Relaxed structures: Ta3NbCo12

One point defect at a time was put into Ta3NbCo12: Co vacancy (site 4 of 4); Ta vacancy (site 1 of 2); Ta vacancy (site 2 of 2). The perfect cell has 32 atoms. Its lattice was held, and the atoms relaxed.

Ta3NbCo12 (Cmmm), relaxed in PBEsol:
{"group": "Cmmm", "cell": {"a": 7.183, "b": 10.148, "c": 5.072}, "sites": [["Co", "2c", 0, 0.5, 0.5], ["Co", "2d", 0, 0, 0.5], ["Co", "4i", 0, 0.2501, 0], ["Co", "16r", 0.2498, 0.3751, 0.2499], ["Nb", "2b", 0, 0.5, 0], ["Ta", "2a", 0, 0, 0], ["Ta", "4j", 0, 0.2501, 0.5]]}

A neutral Co vacancy (site 4 of 4) in Ta3NbCo12 (Cmmm), 32-atom cell, relaxed in PBEsol:
{"group": "Immm", "cell": {"a": 7.183, "b": 10.144, "c": 10.148}, "sites": [["Co", "2a", 0, 0, 0], ["Co", "2b", 0, 0.5, 0.5], ["Co", "2d", 0, 0.5, 0], ["Co", "8l", 0, 0.248, 0.2521], ["Co", "16o", 0.2457, 0.3749, 0.1252], ["Co", "16o", 0.2498, 0.3753, 0.3755], ["Nb", "4h", 0, 0.242, 0.5], ["Ta", "4g", 0, 0.248, 0], ["Ta", "4i", 0, 0, 0.2566], ["Ta", "4j", 0, 0.5, 0.2524]]}

A neutral Ta vacancy (site 1 of 2) in Ta3NbCo12 (Cmmm), 32-atom cell, spin-polarized, relaxed in PBEsol:
{"group": "Immm", "cell": {"a": 7.183, "b": 10.144, "c": 10.148}, "sites": [["Co", "4g", 0, 0.2408, 0], ["Co", "4h", 0, 0.251, 0.5], ["Co", "4i", 0, 0, 0.2405], ["Co", "4j", 0, 0.5, 0.251], ["Co", "16o", 0.2383, 0.1202, 0.1201], ["Co", "16o", 0.2499, 0.1252, 0.3749], ["Nb", "2b", 0, 0.5, 0.5], ["Nb", "2c", 0, 0, 0.5], ["Ta", "2d", 0, 0.5, 0], ["Ta", "8l", 0, 0.2543, 0.2543]]}

A neutral Ta vacancy (site 2 of 2) in Ta3NbCo12 (Cmmm), 32-atom cell, spin-polarized, relaxed in PBEsol:
{"group": "Imm2", "cell": {"a": 7.183, "b": 10.144, "c": 10.148}, "sites": [["Co", "2a", 0, 0, 0.0088], ["Co", "2a", 0, 0, 0.4909], ["Co", "2b", 0, 0.5, 0.501], ["Co", "2b", 0, 0.5, 0.9991], ["Co", "4d", 0, 0.241, 0.25], ["Co", "4d", 0, 0.2509, 0.7497], ["Co", "8e", 0.2377, 0.1201, 0.13], ["Co", "8e", 0.238, 0.1201, 0.3703], ["Co", "8e", 0.2499, 0.3747, 0.3752], ["Co", "8e", 0.2499, 0.1252, 0.6247], ["Nb", "4d", 0, 0.2545, 0.5044], ["Ta", "2a", 0, 0, 0.7497], ["Ta", "2b", 0, 0.5, 0.2502], ["Ta", "2b", 0, 0.5, 0.75], ["Ta", "4d", 0, 0.2543, 0.9956]]}
